Tetragonal Ta4Pt from first principles

The starting structure is a calculated one from the Alexandria database (agm003193775).

How was it computed?
Our DFT code relaxed the cell in r2SCAN, with our DFT code's soft PAW datasets, plane waves to 500 eV, Gaussian smearing of 0.1 eV. That geometry also served for the hybrid HSE06 (our DFT code). A copy was also relaxed with PBEsol (our DFT code) and the machine-learned potential PET-OMAD-S.

Computing times, on virtual CPUs of a shared AMD EPYC server
Method | k-points | One run
r2SCAN (our DFT code) | 12×12×12 | 84 s on 1 CPU
r2SCAN (VASP) | 12×12×12 | not given
PBEsol (our DFT code) | 12×12×12 | 60 s on 1 CPU
TM (VASP) | 12×12×12 | not given
r2SCAN+D3(BJ)+SOC (our DFT code) | 12×12×12 | 88 s on 2 CPUs
HSE06 (our DFT code) | 11×11×11 | 44 s on 12 CPUs
PET-OMAD-S | n/a | under 1 s on 1 CPU
One run is the wall time to compute the 5-atom cell from scratch, at fixed geometry with those k-points, plus any analysis of its bands, orbitals and charges, which differs between methods.

HSE06 tends to make a metal's bands too wide and its moments too large, so a GGA is often nearer to measurement. The density of states is a broadened average over interpolated bands, and can be 20% or more from the value at the Fermi level itself.

What does the calculation predict?
Property | Method and value
Formation energy (eV/atom) | r2SCAN gives −0.301, PBEsol gives −0.275, PET-OMAD-S gives −0.257
Volume per atom (Å³) | r2SCAN gives 17.37, PBEsol gives 17.06, PET-OMAD-S gives 17.07
Bulk modulus (GPa) | PBEsol gives 230, PET-OMAD-S gives 208
Density of states at E_F (states/eV per atom) | r2SCAN gives 0.69, HSE06 gives 0.56, PBEsol gives 0.74
Shear modulus (GPa) | PBEsol gives 83, PET-OMAD-S gives 65
Debye temperature from elasticity (K) | PBEsol gives 279, PET-OMAD-S gives 248
Highest phonon at Γ (cm⁻¹) | PBEsol gives 195, PET-OMAD-S gives 186

It has no band gap in r2SCAN, and the states at the Fermi level are mainly Ta d. It has none in HSE06 either.

What is known of its stability?
At 0 K, PBEsol finds no imaginary vibration at the zone centre.

Where are the atoms?
Tetragonal, I4/m (No. 87), with a = 7.135 Å, c = 3.412 Å
Ta 8h (0.198, 0.398, 0)
Pt 2a (0, 0, 0)